Relaxed structures: Cs2TeCl6

In Cs2TeCl6, a fraction x of the Cs atoms was replaced by K. Every composition used one cell of 9 atoms with 2 of these sites, and the atoms and the lattice relaxed.

Cs2TeCl6 (Fm-3m), relaxed in PBE (Quantum ESPRESSO):
{"group": "Fm-3m", "cell": {"a": 10.842}, "sites": [["Cl", "24e", 0, 0, 0.2381], ["Cs", "8c", 0.25, 0.25, 0.25], ["Te", "4a", 0, 0, 0]]}

K2TeCl6 (Fm-3m), unstable to distortion according to a learned potential, relaxed in PBE (Quantum ESPRESSO):
{"group": "Fm-3m", "cell": {"a": 10.378}, "sites": [["Cl", "24e", 0, 0, 0.2475], ["K", "8c", 0.25, 0.25, 0.25], ["Te", "4a", 0, 0, 0]]}
